Crystal record: AgCoSnO4 (Imma)

The starting structure is that of LiMnTiO4 (C2/c), with Mn replaced by Co, Li replaced by Ag, and Ti replaced by Sn.

VASP relaxed the atoms and the lattice in PBE+U, with PBE PAW potentials (O, Co, Ag, Sn_d), a 520 eV cutoff, Gaussian smearing of 0.05 eV, U = 3.32 eV on Co d and 5×5×5 k-points along the computed cell's own vectors. r2SCAN was run once at that geometry, with no U, from the same starting spins. The spins are collinear and spin–orbit coupling is left out, so no moment has an orbital part. An atom's moment is the part within a sphere round it, so the atoms' moments needn't add up to the cell's.

Computing times, on virtual CPUs of a shared server
Method | k-points | Work | Runs | Total CPU time
PBE+U (VASP) | 5×5×5 | 1 cell of 14 atoms, relaxed | 46 | 40 h
r2SCAN (VASP) | 5×5×5 | 1 cell of 14 atoms, fixed geometry | 1 | 27 min
A total includes any relaxation, mostly from another method's geometry, and further runs for band edges, spin states, other properties or references, whose cells and meshes can differ.

The PBE+U formation energy is against the pure elements, each relaxed by the same method but with no U on Co. It includes the fitted corrections of Wang et al. (2021) that the Materials Project uses: −0.687 eV for each O and −1.638 eV for each Co. In a test on known compounds, such values lay typically 0.05 eV per atom from measured enthalpies, and over 0.18 in one case of ten. It doesn't show whether the crystal is stable against other compounds.

The crystal is orthorhombic (Imma). Its 14-atom cell in extended XYZ format, in Å:
14
Lattice="4.4203 -4.3896 -0.2749 4.4203 4.3896 -0.2749 -4.6055 0 4.6998" pbc="T T T"
O 2.295 -0.222 -0.054
O 4.243 -0.222 1.854
O -0.007 0.222 2.296
O 1.94 0.222 4.204
O 4.153 -2.083 -0.002
O 2.385 -2.083 1.802
O 0.083 2.083 4.152
O 1.85 2.083 2.348
Co 2.21 -2.195 -0.137
Co -0.093 2.195 2.212
Ag 0.966 -2.931 3.25
Ag 3.269 2.931 0.9
Sn 4.42 0 -0.275
Sn 2.118 0 2.075

Spin moments in μB, in the same order of atoms:
PBE+U: 0.00 0.00 0.00 0.00 0.00 0.00 0.00 0.00 0.00 0.00 0.00 0.00 0.00 0.00
r2SCAN: 0.00 0.00 0.00 0.00 0.00 0.00 0.00 0.00 0.00 0.00 0.00 0.00 0.00 0.00

Property | Method and value
Net spin moment of the 14-atom cell | PBE+U gives 0.00 μB, r2SCAN gives 0.00 μB
Formation energy | PBE+U gives −1.359 eV/atom
Volume | PBE+U gives 12.23 Å³ per atom

In PBE+U the state given has no atom with a moment of 0.1 μB or more, and a gap at the computed k-points. Its spins started with sizes of 0.6 μB on Co. The crystal was first relaxed from a start with parallel spins, and two other patterns of signs were then tried at that geometry. Both ended with much the same moments as the first. An order that wasn't tried may lie lower. The same was done from high starting moments on Co, which ended 11 meV per atom higher, with up to 2.5 μB on Co. The relaxation kept the symmetry of the atoms and their starting spins. Any distortions of under 0.02 Å were then averaged out. The crystal started in the space group C2/c and ended in Imma.